Relaxed structures: C6H18N8O6S2

Biaxial strain was applied to C6H18N8O6S2 in the (001) plane. Positive strain is tensile. The atoms and the rest of the lattice relaxed, so that the only stress is the imposed one.

C6H18N8O6S2 (P-1), relaxed in HSE06+D3 (VASP):
{"group": "P-1", "cell": {"a": 6.996, "b": 7.161, "c": 7.807, "alpha": 111.4, "beta": 90.99, "gamma": 90.69}, "sites": [["C", "2i", 0.2138, 0.0804, 0.3436], ["C", "2i", 0.2919, 0.8979, 0.5522], ["C", "2i", 0.4357, 0.5511, 0.948], ["H", "2i", 0.0748, 0.5986, 0.8795], ["H", "2i", 0.1126, 0.357, 0.4205], ["H", "2i", 0.1329, 0.4922, 0.1375], ["H", "2i", 0.1546, 0.2652, 0.6013], ["H", "2i", 0.1688, 0.172, 0.1335], ["H", "2i", 0.2537, 0.9259, 0.0722], ["H", "2i", 0.297, 0.7974, 0.2701], ["H", "2i", 0.385, 0.6866, 0.6499], ["H", "2i", 0.3984, 0.6205, 0.4111], ["N", "2i", 0.1582, 0.2501, 0.467], ["N", "2i", 0.2206, 0.0589, 0.1691], ["N", "2i", 0.2687, 0.9199, 0.3852], ["N", "2i", 0.356, 0.719, 0.5355], ["O", "2i", 0.0455, 0.4229, 0.1915], ["O", "2i", 0.2823, 0.6272, 0.0264], ["O", "2i", 0.49, 0.5528, 0.7982], ["S", "2i", 0.2461, 0.074, 0.7558]]}

C6H18N8O6S2 (P-1), -1.2% biaxial strain in the (001) plane, relaxed in rVV10 (our DFT code):
{"group": "P-1", "cell": {"a": 6.88, "b": 7.088, "c": 7.889, "alpha": 68.57, "beta": 89.86, "gamma": 88.47}, "sites": [["C", "2i", 0.2181, 0.9127, 0.3486], ["C", "2i", 0.2898, 0.0976, 0.5589], ["C", "2i", 0.4371, 0.4473, 0.9482], ["H", "2i", 0.0777, 0.399, 0.8772], ["H", "2i", 0.111, 0.6329, 0.4239], ["H", "2i", 0.1328, 0.5006, 0.1413], ["H", "2i", 0.1488, 0.724, 0.6058], ["H", "2i", 0.1756, 0.821, 0.1381], ["H", "2i", 0.2615, 0.0715, 0.0773], ["H", "2i", 0.3038, 0.2002, 0.2771], ["H", "2i", 0.3815, 0.3133, 0.6569], ["H", "2i", 0.3971, 0.3805, 0.4179], ["N", "2i", 0.1578, 0.7402, 0.4714], ["N", "2i", 0.2315, 0.934, 0.1743], ["N", "2i", 0.2725, 0.0752, 0.3916], ["N", "2i", 0.3523, 0.2808, 0.5425], ["O", "2i", 0.0436, 0.5731, 0.1968], ["O", "2i", 0.2804, 0.3658, 0.0276], ["O", "2i", 0.4954, 0.4472, 0.7975], ["S", "2i", 0.2397, 0.9174, 0.7634]]}

C6H18N8O6S2 (P-1), -2.4% biaxial strain in the (001) plane, relaxed in HSE06+D3 (VASP):
{"group": "P-1", "cell": {"a": 6.831, "b": 6.991, "c": 7.887, "alpha": 69.6, "beta": 89.64, "gamma": 89.22}, "sites": [["C", "2i", 0.2179, 0.914, 0.3461], ["C", "2i", 0.2892, 0.1007, 0.5556], ["C", "2i", 0.4361, 0.4482, 0.9475], ["H", "2i", 0.078, 0.4016, 0.8766], ["H", "2i", 0.1108, 0.6344, 0.4165], ["H", "2i", 0.13, 0.4966, 0.1406], ["H", "2i", 0.149, 0.7256, 0.5981], ["H", "2i", 0.1764, 0.8204, 0.1377], ["H", "2i", 0.2596, 0.0727, 0.0799], ["H", "2i", 0.3047, 0.2009, 0.2787], ["H", "2i", 0.3817, 0.3176, 0.6538], ["H", "2i", 0.3983, 0.3821, 0.4185], ["N", "2i", 0.1583, 0.7414, 0.4654], ["N", "2i", 0.2311, 0.9348, 0.174], ["N", "2i", 0.2717, 0.0773, 0.3901], ["N", "2i", 0.3532, 0.2836, 0.5408], ["O", "2i", 0.0417, 0.5691, 0.1959], ["O", "2i", 0.2801, 0.3655, 0.0257], ["O", "2i", 0.4935, 0.4518, 0.797], ["S", "2i", 0.2377, 0.9227, 0.7545]]}

C6H18N8O6S2 (P-1), -2.4% biaxial strain in the (001) plane, relaxed in rVV10 (our DFT code):
{"group": "P-1", "cell": {"a": 6.797, "b": 7.001, "c": 7.935, "alpha": 69.15, "beta": 89.13, "gamma": 88.47}, "sites": [["C", "2i", 0.22, 0.91, 0.3491], ["C", "2i", 0.2886, 0.0968, 0.56], ["C", "2i", 0.4373, 0.4471, 0.9478], ["H", "2i", 0.08, 0.3986, 0.8759], ["H", "2i", 0.11, 0.6286, 0.4209], ["H", "2i", 0.1303, 0.4947, 0.1426], ["H", "2i", 0.1458, 0.7194, 0.6033], ["H", "2i", 0.1793, 0.8169, 0.1398], ["H", "2i", 0.2639, 0.0707, 0.0805], ["H", "2i", 0.307, 0.1999, 0.2809], ["H", "2i", 0.3805, 0.3155, 0.6582], ["H", "2i", 0.3975, 0.3822, 0.4213], ["N", "2i", 0.1579, 0.736, 0.4698], ["N", "2i", 0.2367, 0.9308, 0.1761], ["N", "2i", 0.2733, 0.0742, 0.3934], ["N", "2i", 0.3512, 0.2822, 0.5446], ["O", "2i", 0.0408, 0.5692, 0.1987], ["O", "2i", 0.2793, 0.3621, 0.0271], ["O", "2i", 0.4971, 0.4501, 0.7967], ["S", "2i", 0.236, 0.9156, 0.7619]]}

C6H18N8O6S2 (P-1), -2.4% biaxial strain in the (001) plane, relaxed in r2SCAN+D3(BJ) (our DFT code):
{"group": "P-1", "cell": {"a": 6.747, "b": 6.958, "c": 7.899, "alpha": 69.09, "beta": 89.25, "gamma": 88.64}, "sites": [["C", "2i", 0.2207, 0.9111, 0.3499], ["C", "2i", 0.2888, 0.0973, 0.5602], ["C", "2i", 0.4372, 0.4474, 0.9475], ["H", "2i", 0.0778, 0.4, 0.875], ["H", "2i", 0.1115, 0.6304, 0.4212], ["H", "2i", 0.1318, 0.4959, 0.1428], ["H", "2i", 0.1473, 0.721, 0.6029], ["H", "2i", 0.1819, 0.8179, 0.1418], ["H", "2i", 0.265, 0.0719, 0.083], ["H", "2i", 0.3079, 0.2007, 0.2822], ["H", "2i", 0.3806, 0.3149, 0.6582], ["H", "2i", 0.3972, 0.3821, 0.4221], ["N", "2i", 0.1589, 0.7373, 0.4701], ["N", "2i", 0.2381, 0.932, 0.1779], ["N", "2i", 0.2732, 0.0754, 0.3939], ["N", "2i", 0.3513, 0.2823, 0.545], ["O", "2i", 0.0424, 0.5686, 0.199], ["O", "2i", 0.2796, 0.3629, 0.0258], ["O", "2i", 0.4977, 0.4516, 0.7973], ["S", "2i", 0.2365, 0.9159, 0.761]]}

C6H18N8O6S2 (P-1), -3.6% biaxial strain in the (001) plane, relaxed in HSE06+D3 (VASP):
{"group": "P-1", "cell": {"a": 6.748, "b": 6.905, "c": 7.938, "alpha": 70.29, "beta": 88.77, "gamma": 89.23}, "sites": [["C", "2i", 0.2189, 0.912, 0.3468], ["C", "2i", 0.2883, 0.1002, 0.5572], ["C", "2i", 0.4365, 0.4484, 0.9468], ["H", "2i", 0.0801, 0.4018, 0.8748], ["H", "2i", 0.1088, 0.631, 0.4135], ["H", "2i", 0.1281, 0.4915, 0.142], ["H", "2i", 0.1464, 0.7214, 0.5958], ["H", "2i", 0.1788, 0.8173, 0.1396], ["H", "2i", 0.2617, 0.0727, 0.0838], ["H", "2i", 0.3085, 0.2012, 0.2834], ["H", "2i", 0.3813, 0.3198, 0.6558], ["H", "2i", 0.3984, 0.384, 0.4226], ["N", "2i", 0.1573, 0.738, 0.4639], ["N", "2i", 0.2349, 0.9328, 0.1761], ["N", "2i", 0.2726, 0.0767, 0.3924], ["N", "2i", 0.3527, 0.285, 0.5437], ["O", "2i", 0.0392, 0.5659, 0.1978], ["O", "2i", 0.2783, 0.3629, 0.024], ["O", "2i", 0.4963, 0.4552, 0.7962], ["S", "2i", 0.2349, 0.9208, 0.7532]]}

C6H18N8O6S2 (P-1), -3.6% biaxial strain in the (001) plane, relaxed in rVV10 (our DFT code):
{"group": "P-1", "cell": {"a": 6.716, "b": 6.915, "c": 7.979, "alpha": 69.94, "beta": 88.18, "gamma": 88.48}, "sites": [["C", "2i", 0.2213, 0.9084, 0.3492], ["C", "2i", 0.2876, 0.0966, 0.5613], ["C", "2i", 0.4377, 0.4473, 0.9471], ["H", "2i", 0.0824, 0.3987, 0.8738], ["H", "2i", 0.1081, 0.6258, 0.4169], ["H", "2i", 0.1276, 0.489, 0.1441], ["H", "2i", 0.1431, 0.7156, 0.6002], ["H", "2i", 0.1823, 0.814, 0.1411], ["H", "2i", 0.2657, 0.0708, 0.0837], ["H", "2i", 0.3106, 0.2002, 0.2852], ["H", "2i", 0.3807, 0.3172, 0.6604], ["H", "2i", 0.3981, 0.3837, 0.4255], ["N", "2i", 0.1572, 0.7329, 0.4675], ["N", "2i", 0.2412, 0.9289, 0.1774], ["N", "2i", 0.2738, 0.0741, 0.3952], ["N", "2i", 0.351, 0.2834, 0.5476], ["O", "2i", 0.0377, 0.5657, 0.2009], ["O", "2i", 0.2775, 0.3594, 0.0255], ["O", "2i", 0.4999, 0.5465, 0.2044], ["S", "2i", 0.2329, 0.914, 0.7601]]}

C6H18N8O6S2 (P-1), -3.6% biaxial strain in the (001) plane, relaxed in r2SCAN+D3(BJ) (our DFT code):
{"group": "P-1", "cell": {"a": 6.666, "b": 6.873, "c": 7.945, "alpha": 69.85, "beta": 88.29, "gamma": 88.64}, "sites": [["C", "2i", 0.2224, 0.9093, 0.3503], ["C", "2i", 0.2877, 0.0971, 0.5615], ["C", "2i", 0.4374, 0.448, 0.9466], ["H", "2i", 0.0801, 0.4, 0.8728], ["H", "2i", 0.1094, 0.6273, 0.4179], ["H", "2i", 0.1293, 0.4904, 0.1443], ["H", "2i", 0.1441, 0.7173, 0.6003], ["H", "2i", 0.1854, 0.8146, 0.1435], ["H", "2i", 0.2677, 0.0715, 0.0865], ["H", "2i", 0.3128, 0.2006, 0.2868], ["H", "2i", 0.3797, 0.3175, 0.6602], ["H", "2i", 0.3981, 0.3838, 0.4263], ["N", "2i", 0.1581, 0.7342, 0.4683], ["N", "2i", 0.2433, 0.9297, 0.1796], ["N", "2i", 0.2745, 0.0749, 0.396], ["N", "2i", 0.3508, 0.2838, 0.5478], ["O", "2i", 0.0396, 0.5654, 0.2011], ["O", "2i", 0.2778, 0.3604, 0.024], ["O", "2i", 0.4999, 0.5436, 0.2043], ["S", "2i", 0.2324, 0.9149, 0.7596]]}

C6H18N8O6S2 (P-1), -3.6% biaxial strain in the (001) plane, other dimensions held, relaxed in HSE06+D3 (VASP):
{"group": "P-1", "cell": {"a": 6.747, "b": 6.905, "c": 7.763, "alpha": 110.67, "beta": 91.04, "gamma": 90.79}, "sites": [["C", "2i", 0.2171, 0.0926, 0.3469], ["C", "2i", 0.2893, 0.902, 0.5584], ["C", "2i", 0.4367, 0.5534, 0.9466], ["H", "2i", 0.0787, 0.5949, 0.8772], ["H", "2i", 0.1094, 0.375, 0.4181], ["H", "2i", 0.1315, 0.5119, 0.1408], ["H", "2i", 0.1461, 0.2813, 0.6024], ["H", "2i", 0.1757, 0.1892, 0.1365], ["H", "2i", 0.2604, 0.9341, 0.0765], ["H", "2i", 0.3055, 0.8028, 0.2776], ["H", "2i", 0.3831, 0.6809, 0.6571], ["H", "2i", 0.3964, 0.6174, 0.4183], ["N", "2i", 0.1569, 0.2665, 0.4683], ["N", "2i", 0.2301, 0.0724, 0.1728], ["N", "2i", 0.2719, 0.9271, 0.3911], ["N", "2i", 0.3524, 0.7165, 0.5426], ["O", "2i", 0.0437, 0.4402, 0.1983], ["O", "2i", 0.2806, 0.6389, 0.0241], ["O", "2i", 0.4946, 0.5498, 0.7951], ["S", "2i", 0.2388, 0.0811, 0.7609]]}

C6H18N8O6S2 (P-1), -3.6% biaxial strain in the (001) plane, other dimensions held, relaxed in rVV10 (our DFT code):
{"group": "P-1", "cell": {"a": 6.714, "b": 6.915, "c": 7.816, "alpha": 111.18, "beta": 90.45, "gamma": 91.53}, "sites": [["C", "2i", 0.221, 0.0954, 0.3503], ["C", "2i", 0.2875, 0.905, 0.5634], ["C", "2i", 0.4379, 0.5538, 0.9467], ["H", "2i", 0.0802, 0.5983, 0.8763], ["H", "2i", 0.109, 0.3787, 0.4217], ["H", "2i", 0.1322, 0.5132, 0.1434], ["H", "2i", 0.1429, 0.2867, 0.6073], ["H", "2i", 0.1813, 0.1905, 0.1386], ["H", "2i", 0.2668, 0.9339, 0.078], ["H", "2i", 0.3107, 0.8031, 0.2809], ["H", "2i", 0.3793, 0.6825, 0.6625], ["H", "2i", 0.3945, 0.6166, 0.4224], ["N", "2i", 0.1571, 0.2705, 0.4723], ["N", "2i", 0.2396, 0.0752, 0.1756], ["N", "2i", 0.275, 0.9293, 0.395], ["N", "2i", 0.3483, 0.7171, 0.5474], ["O", "2i", 0.0434, 0.4386, 0.201], ["O", "2i", 0.2802, 0.6428, 0.0257], ["O", "2i", 0.4978, 0.5493, 0.7941], ["S", "2i", 0.2343, 0.088, 0.7683]]}

C6H18N8O6S2 (P-1), -3.6% biaxial strain in the (001) plane, other dimensions held, relaxed in r2SCAN+D3(BJ) (our DFT code):
{"group": "P-1", "cell": {"a": 6.664, "b": 6.873, "c": 7.785, "alpha": 111.34, "beta": 90.72, "gamma": 91.37}, "sites": [["C", "2i", 0.2212, 0.0944, 0.3515], ["C", "2i", 0.2881, 0.9043, 0.5635], ["C", "2i", 0.4375, 0.5537, 0.9465], ["H", "2i", 0.0774, 0.5978, 0.8761], ["H", "2i", 0.1108, 0.3777, 0.4234], ["H", "2i", 0.1342, 0.5111, 0.1427], ["H", "2i", 0.1445, 0.2849, 0.6076], ["H", "2i", 0.1832, 0.1905, 0.1417], ["H", "2i", 0.2672, 0.9332, 0.0807], ["H", "2i", 0.3101, 0.8018, 0.2819], ["H", "2i", 0.3803, 0.6827, 0.662], ["H", "2i", 0.3942, 0.616, 0.4226], ["N", "2i", 0.1584, 0.2696, 0.4735], ["N", "2i", 0.2395, 0.0743, 0.1777], ["N", "2i", 0.2743, 0.9279, 0.3956], ["N", "2i", 0.349, 0.7165, 0.5472], ["O", "2i", 0.0456, 0.439, 0.2008], ["O", "2i", 0.2801, 0.6411, 0.0243], ["O", "2i", 0.4983, 0.549, 0.7955], ["S", "2i", 0.2363, 0.0874, 0.7678]]}
